Relaxed structures: Cr4SnS8

Films of Cr4SnS8 were cut with (001) or (110) faces. Each has the bulk's composition, and bare surfaces. Indices refer to the conventional cell of the ordered crystal (F-43m). The in-plane lattice was held at the bulk's, and all atoms relaxed.

The (110) surface of Cr4SnS8 (F-43m), 10.6 Å film, spin-polarized, relaxed in r2SCAN:
39
Lattice="10.1379 0 0 0 7.1686 0 0 0 23.3789" pbc="T T F"
S 8.923 3.584 6.451
S 9.045 0 6.656
Cr 0.993 3.584 6.703
Sn 4.968 3.584 7.888
Cr 8.87 1.811 8.1
S 1.205 1.917 8.138
S 1.205 5.251 8.138
Cr 8.87 5.357 8.1
S 6.504 1.646 8.214
S 6.504 5.523 8.214
S 8.706 0 9.737
S 9.006 3.584 9.748
Cr 1.196 3.584 9.84
S 3.894 0 10.032
Cr 6.21 0 9.986
S 3.687 3.584 10.128
Sn 10.126 0 11.689
S 6.238 1.645 11.689
Cr 3.935 1.698 11.689
S 1.426 1.963 11.689
S 1.426 5.205 11.689
Cr 3.935 5.471 11.689
S 6.238 5.524 11.689
S 3.894 0 13.347
S 3.687 3.584 13.251
Cr 6.21 0 13.393
Cr 1.196 3.584 13.539
S 8.706 0 13.642
S 9.006 3.584 13.631
S 6.504 1.646 15.165
S 1.205 1.917 15.241
S 1.205 5.251 15.241
S 6.504 5.523 15.165
Cr 8.87 1.811 15.278
Cr 8.87 5.357 15.278
Sn 4.968 3.584 15.491
S 9.045 0 16.723
Cr 0.993 3.584 16.676
S 8.923 3.584 16.928

The (110) surface of Cr4SnS8 (F-43m), 10.6 Å film, spin-polarized, relaxed in PBEsol:
39
Lattice="9.9919 0 0 0 7.0653 0 0 0 23.3789" pbc="T T F"
S 8.633 3.533 6.563
S 9.019 0 6.806
Cr 0.773 3.533 7.043
Sn 4.878 3.533 7.865
Cr 8.703 1.758 8.173
Cr 8.703 5.307 8.173
S 6.422 1.587 8.336
S 1.198 1.814 8.283
S 1.198 5.252 8.283
S 6.422 5.478 8.336
S 8.525 0 9.769
S 8.915 3.533 9.815
Cr 1.218 3.533 9.891
S 3.841 0 10.07
Cr 6.134 0 10.113
S 3.674 3.533 10.139
Sn 0.072 0 11.689
Cr 3.915 1.686 11.689
S 6.204 1.691 11.689
S 1.508 2.014 11.689
S 1.508 5.051 11.689
Cr 3.915 5.379 11.689
S 6.204 5.375 11.689
S 3.674 3.533 13.24
S 3.841 0 13.309
Cr 6.134 0 13.266
Cr 1.218 3.533 13.488
S 8.525 0 13.61
S 8.915 3.533 13.564
S 6.422 1.587 15.043
S 6.422 5.478 15.043
S 1.198 1.814 15.095
S 1.198 5.252 15.095
Cr 8.703 1.758 15.206
Cr 8.703 5.307 15.206
Sn 4.878 3.533 15.514
Cr 0.773 3.533 16.336
S 9.019 0 16.573
S 8.633 3.533 16.816
